Relaxed structures: RuCo2PtAl4

Films of RuCo2PtAl4 with (11-20) faces were cut to different thicknesses. Each has the bulk's composition, and bare surfaces. Indices refer to the conventional cell of the ordered crystal (R-3m). On the cubic axes of the simpler crystal in which Ru and Pt aren't told apart, (11-20) is of the type {110}. The in-plane lattice was held at the bulk's, and all atoms relaxed.

The (11-20) surface of RuCo2PtAl4 (R-3m), 4.1 Å film, spin-polarized, relaxed in PBEsol:
16
Lattice="7.1682 0 0 -2.3827 6.7499 0 0 0 15.0664" pbc="T T F"
Al 6.023 0.793 6.411
Al 3.549 2.54 6.382
Al 1.237 4.21 6.382
Al -1.237 5.957 6.411
Pt -1.191 3.375 6.484
Ru 3.584 0 6.605
Co 1.208 1.714 6.669
Co 3.577 5.036 6.669
Co 4.768 1.661 8.397
Co 0.017 5.089 8.397
Ru 2.393 3.375 8.461
Pt 0 0 8.583
Al 2.428 0.835 8.684
Al -0.046 2.582 8.656
Al 4.831 4.168 8.656
Al 2.357 5.915 8.684

The (11-20) surface of RuCo2PtAl4 (R-3m), 4.1 Å film, spin-polarized, relaxed in r2SCAN (doubtful):
16
Lattice="7.1771 -0.0001 0 -2.3859 6.7588 0 0 0 15.0664" pbc="T T F"
Ru 3.589 0 6.416
Pt -1.193 3.379 6.445
Al 5.981 0.813 6.461
Co 1.166 1.71 6.521
Co 3.626 5.048 6.521
Al -1.19 5.946 6.461
Al 3.553 2.531 6.577
Al 1.238 4.228 6.577
Al 2.431 0.848 8.489
Co 4.818 1.669 8.546
Co -0.027 5.09 8.546
Al 2.361 5.91 8.489
Pt 0 0 8.621
Al 0.003 2.566 8.606
Al 4.788 4.192 8.606
Ru 2.396 3.379 8.651

The (11-20) surface of RuCo2PtAl4 (R-3m), 6.2 Å film, relaxed in PBEsol:
24
Lattice="7.1682 0 0 -2.3827 6.7499 0 0 0 17.1328" pbc="T T F"
Al 5.969 0.818 6.386
Al -1.184 5.932 6.386
Ru 3.584 0 6.536
Al 3.54 2.533 6.454
Al 1.246 4.217 6.454
Co 1.175 1.678 6.623
Pt -1.191 3.375 6.563
Co 3.61 5.072 6.623
Pt 0 0 8.566
Al 2.446 0.846 8.566
Co 4.813 1.663 8.566
Al 0.034 2.556 8.566
Ru 2.393 3.375 8.566
Al 4.751 4.194 8.566
Co -0.028 5.087 8.566
Al 2.339 5.904 8.566
Co 1.175 1.678 10.51
Co 3.61 5.072 10.51
Ru 3.584 0 10.596
Pt -1.191 3.375 10.57
Al 5.969 0.818 10.747
Al 3.54 2.533 10.678
Al 1.246 4.217 10.678
Al -1.184 5.932 10.747

The (11-20) surface of RuCo2PtAl4 (R-3m), 6.2 Å film, relaxed in r2SCAN:
24
Lattice="7.1771 -0.0001 0 -2.3859 6.7588 0 0 0 17.1328" pbc="T T F"
Al 5.974 0.82 6.394
Al -1.182 5.939 6.394
Ru 3.589 0 6.53
Al 3.541 2.536 6.458
Al 1.25 4.222 6.458
Co 1.173 1.683 6.612
Pt -1.193 3.379 6.57
Co 3.618 5.075 6.612
Pt 0 0 8.566
Al 2.449 0.848 8.566
Co 4.813 1.665 8.566
Al 0.043 2.554 8.566
Ru 2.396 3.379 8.566
Al 4.748 4.205 8.566
Co -0.022 5.093 8.566
Al 2.343 5.911 8.566
Co 1.173 1.683 10.521
Co 3.618 5.075 10.521
Ru 3.589 0 10.603
Pt -1.193 3.379 10.562
Al 5.974 0.82 10.738
Al 3.541 2.536 10.675
Al 1.25 4.222 10.675
Al -1.182 5.939 10.738

The (11-20) surface of RuCo2PtAl4 (R-3m), 8.3 Å film, relaxed in PBEsol:
32
Lattice="7.1682 0 0 -2.3827 6.7499 0 0 0 19.1991" pbc="T T F"
Al 5.971 0.816 6.373
Al 3.533 2.537 6.434
Al 1.252 4.213 6.434
Al -1.186 5.934 6.373
Ru 3.584 0 6.547
Pt -1.191 3.375 6.547
Co 1.172 1.672 6.626
Co 3.613 5.078 6.626
Pt 0 0 8.605
Al 2.439 0.855 8.561
Co 4.811 1.679 8.586
Al 0.042 2.554 8.552
Ru 2.393 3.375 8.583
Al 4.744 4.196 8.552
Co -0.025 5.071 8.586
Al 2.347 5.895 8.561
Ru 3.584 0 10.617
Al 5.935 0.821 10.647
Co 1.166 1.696 10.613
Al 3.538 2.52 10.638
Pt -1.191 3.375 10.594
Al 1.248 4.23 10.638
Co 3.62 5.054 10.613
Al -1.15 5.929 10.647
Co 4.805 1.703 12.573
Co -0.019 5.047 12.573
Pt 0 0 12.652
Ru 2.393 3.375 12.652
Al 2.444 0.838 12.765
Al 0.006 2.559 12.826
Al 4.78 4.191 12.826
Al 2.342 5.912 12.765

The (11-20) surface of RuCo2PtAl4 (R-3m), 8.3 Å film, relaxed in r2SCAN:
32
Lattice="7.1771 -0.0001 0 -2.3859 6.7588 0 0 0 19.1991" pbc="T T F"
Al 5.978 0.817 6.387
Al 3.533 2.543 6.443
Al 1.258 4.215 6.443
Al -1.186 5.941 6.387
Ru 3.589 0 6.531
Pt -1.193 3.379 6.547
Co 1.17 1.68 6.615
Co 3.622 5.079 6.615
Al 2.443 0.857 8.545
Al 0.047 2.554 8.544
Al 4.744 4.204 8.544
Al 2.349 5.902 8.545
Pt 0 0 8.618
Co 4.812 1.68 8.585
Ru 2.396 3.379 8.593
Co -0.021 5.079 8.585
Ru 3.589 0 10.606
Co 1.172 1.699 10.614
Pt -1.193 3.379 10.581
Co 3.619 5.059 10.614
Al 5.937 0.825 10.655
Al 3.541 2.523 10.654
Al 1.25 4.236 10.654
Al -1.145 5.934 10.655
Co 4.815 1.7 12.584
Co -0.023 5.059 12.584
Pt 0 0 12.652
Ru 2.396 3.379 12.668
Al 2.451 0.836 12.757
Al 0.006 2.562 12.812
Al 4.785 4.197 12.812
Al 2.34 5.923 12.757

The (11-20) surface of RuCo2PtAl4 (R-3m), 10.3 Å film, relaxed in PBEsol:
40
Lattice="7.1682 0 0 -2.3827 6.7499 0 0 0 21.2655" pbc="T T F"
Al 5.97 0.816 6.352
Al 3.534 2.537 6.426
Al 1.251 4.213 6.426
Al -1.184 5.934 6.352
Pt -1.191 3.375 6.546
Ru 3.584 0 6.561
Co 1.173 1.673 6.631
Co 3.613 5.077 6.631
Al 0.04 2.557 8.549
Al 4.745 4.193 8.549
Pt 0 0 8.592
Al 2.436 0.858 8.558
Co 4.813 1.685 8.597
Ru 2.393 3.375 8.589
Co -0.028 5.065 8.597
Al 2.349 5.892 8.558
Ru 3.584 0 10.633
Al 5.927 0.821 10.633
Co 1.162 1.683 10.633
Al 3.539 2.513 10.633
Pt -1.191 3.375 10.633
Al 1.247 4.237 10.633
Co 3.624 5.067 10.633
Al -1.142 5.929 10.633
Pt 0 0 12.674
Al 2.436 0.858 12.707
Co 4.813 1.685 12.668
Al 0.04 2.557 12.716
Ru 2.393 3.375 12.676
Al 4.745 4.193 12.716
Co -0.028 5.065 12.668
Al 2.349 5.892 12.707
Co 1.173 1.673 14.635
Co 3.613 5.077 14.635
Ru 3.584 0 14.705
Pt -1.191 3.375 14.72
Al 3.534 2.537 14.84
Al 1.251 4.213 14.84
Al 5.97 0.816 14.914
Al -1.184 5.934 14.914

The (11-20) surface of RuCo2PtAl4 (R-3m), 10.3 Å film, relaxed in r2SCAN:
40
Lattice="7.1771 -0.0001 0 -2.3859 6.7588 0 0 0 21.2655" pbc="T T F"
Al 5.976 0.819 6.361
Al 3.536 2.542 6.429
Al 1.255 4.217 6.429
Al -1.184 5.94 6.361
Pt -1.193 3.379 6.545
Ru 3.589 0 6.55
Co 1.171 1.679 6.619
Co 3.62 5.08 6.619
Al 2.439 0.859 8.548
Al 0.044 2.557 8.543
Al 4.747 4.201 8.543
Al 2.352 5.9 8.548
Pt 0 0 8.597
Co 4.816 1.687 8.595
Ru 2.396 3.379 8.591
Co -0.025 5.072 8.595
Ru 3.589 0 10.633
Al 5.932 0.822 10.633
Co 1.165 1.687 10.633
Al 3.542 2.514 10.633
Pt -1.193 3.379 10.633
Al 1.249 4.244 10.633
Co 3.627 5.072 10.633
Al -1.14 5.937 10.633
Pt 0 0 12.668
Al 2.439 0.859 12.717
Co 4.816 1.687 12.67
Al 0.044 2.557 12.722
Ru 2.396 3.379 12.674
Al 4.747 4.201 12.722
Co -0.025 5.072 12.67
Al 2.352 5.9 12.717
Co 1.171 1.679 14.647
Co 3.62 5.08 14.647
Ru 3.589 0 14.715
Pt -1.193 3.379 14.72
Al 3.536 2.542 14.837
Al 1.255 4.217 14.837
Al 5.976 0.819 14.904
Al -1.184 5.94 14.904
